Crystal record: PrMn9Bi5 (P63/mmc)

The starting structure is that of BaNi9As5 (P63/mmc), with Ba replaced by Pr, Ni replaced by Mn, and As replaced by Bi.

VASP relaxed the atoms and the lattice in PBE, with PBE PAW potentials (Mn_pv, Pr_3, Bi), a 520 eV cutoff, Gaussian smearing of 0.1 eV and 4×4×3 k-points along the computed cell's own vectors. The spins are collinear and spin–orbit coupling is left out, so no moment has an orbital part. An atom's moment is the part within a sphere round it, so the atoms' moments needn't add up to the cell's. In a test, such moments on V to Ni lay typically 0.2 to 0.4 μB from measured ordered moments.

Computing times, on virtual CPUs of a shared server
Method | k-points | Work | Runs | Total CPU time
PBE (VASP) | 4×4×3 | 1 cell of 30 atoms, relaxed | 4 | 4.8 h
A total includes any relaxation, mostly from another method's geometry, and further runs for band edges, spin states, other properties or references, whose cells and meshes can differ.

A machine-learned potential finds that the relaxed structure, once disturbed, distorts and gains about 33 meV per atom or more. The atoms moved far, or the cell changed much in shape, as it relaxed. So its bonds may not be those of the starting structure. The 4f electrons of Pr are frozen in the core, as in Pr³⁺, so no computed moment includes theirs. By Hund's rules the free ion has 3.2 μB, from spin and orbit together, and a crystal's field can lower that. The PBE formation energy is against the pure elements, each relaxed by the same method, and has no fitted corrections. In a test on known compounds, such values lay typically 0.05 eV per atom from measured enthalpies, and over 0.18 in one case of ten.

The crystal is hexagonal (P63/mmc). Its 30-atom cell in JSON:
{"lattice_angstrom": [[8.3326, 0.0, 0.0], [-4.1663, 7.2162, 0.0], [0.0, 0.0, 11.2152]], "species": ["Mn", "Mn", "Mn", "Mn", "Mn", "Mn", "Mn", "Mn", "Mn", "Mn", "Mn", "Mn", "Mn", "Mn", "Mn", "Mn", "Mn", "Mn", "Pr", "Pr", "Bi", "Bi", "Bi", "Bi", "Bi", "Bi", "Bi", "Bi", "Bi", "Bi"], "fractional": [[0.4771, 0.9542, 0.6266], [0.5229, 0.4771, 0.1266], [0.9542, 0.4771, 0.1266], [0.0458, 0.5229, 0.6266], [0.4771, 0.5229, 0.6266], [0.5229, 0.4771, 0.3734], [0.9542, 0.4771, 0.3734], [0.5229, 0.0458, 0.1266], [0.5229, 0.0458, 0.3734], [0.4771, 0.9542, 0.8734], [0.4771, 0.5229, 0.8734], [0.0458, 0.5229, 0.8734], [0.7726, 0.5452, 0.75], [0.2274, 0.7726, 0.25], [0.5452, 0.7726, 0.25], [0.4548, 0.2274, 0.75], [0.7726, 0.2274, 0.75], [0.2274, 0.4548, 0.25], [0.0, 0.0, 0.5], [0.0, 0.0, 0.0], [0.1433, 0.2865, 0.75], [0.8567, 0.1433, 0.25], [0.2865, 0.1433, 0.25], [0.7135, 0.8567, 0.75], [0.1433, 0.8567, 0.75], [0.8567, 0.7135, 0.25], [0.6667, 0.3333, 0.537], [0.3333, 0.6667, 0.037], [0.3333, 0.6667, 0.463], [0.6667, 0.3333, 0.963]]}

Spin moments in μB, without the 4f electrons of Pr, in the same order of atoms:
PBE: 3.46 3.46 3.46 3.46 3.46 3.46 3.46 3.46 3.46 3.46 3.46 3.46 3.21 3.21 3.21 3.21 3.21 3.21 −0.07 −0.07 −0.12 −0.12 −0.12 −0.12 −0.12 −0.12 −0.16 −0.16 −0.16 −0.16

Net spin moment of the 30-atom cell, without the 4f electrons of Pr: PBE gives 62.33 μB
Formation energy: PBE gives 0.397 eV/atom
Volume: PBE gives 22.48 Å³ per atom

In PBE the state given has parallel spins, and no gap or one of under 0.1 eV. Its spins started with sizes of 4 μB on Mn. The crystal was relaxed from a start with parallel spins. No other order was tried, so the true one is left open. The relaxation kept the symmetry of the atoms and their starting spins. Any distortions of under 0.02 Å were then averaged out.

As the formation energy is positive, the crystal is unstable against its elements in this method.